Relaxed structures: InTe

Biaxial strain was applied to InTe in the (001) plane. Positive strain is tensile. The atoms and the rest of the lattice relaxed, so that the only stress is the imposed one.

InTe (C2/m), -1.5% biaxial strain in the (001) plane, relaxed in PBE+D3(BJ) (VASP):
{"group": "C2/m", "cell": {"a": 12.208, "b": 4.386, "c": 4.852, "beta": 109.9}, "sites": [["In", "4i", 0.1109, 0, 0.9678], ["Te", "4i", 0.1523, 0.5, 0.6227]]}

InTe (C2/m), -3% biaxial strain in the (001) plane, relaxed in PBE+D3(BJ) (VASP):
{"group": "C2/m", "cell": {"a": 12.023, "b": 4.32, "c": 5.026, "beta": 109.68}, "sites": [["In", "4i", 0.1098, 0, 0.9585], ["Te", "4i", 0.1551, 0.5, 0.628]]}

InTe (C2/m), -4.5% biaxial strain in the (001) plane, relaxed in PBE+D3(BJ) (VASP):
{"group": "C2/m", "cell": {"a": 11.839, "b": 4.253, "c": 5.242, "beta": 109.49}, "sites": [["In", "4i", 0.1087, 0, 0.951], ["Te", "4i", 0.158, 0.5, 0.6357]]}

InTe (C2/m), -4.5% biaxial strain in the (001) plane, other dimensions held, relaxed in PBE+D3(BJ) (VASP):
{"group": "C2/m", "cell": {"a": 11.836, "b": 4.253, "c": 4.688, "beta": 109.34}, "sites": [["In", "4i", 0.1121, 0, 0.9725], ["Te", "4i", 0.15, 0.5, 0.6067]]}
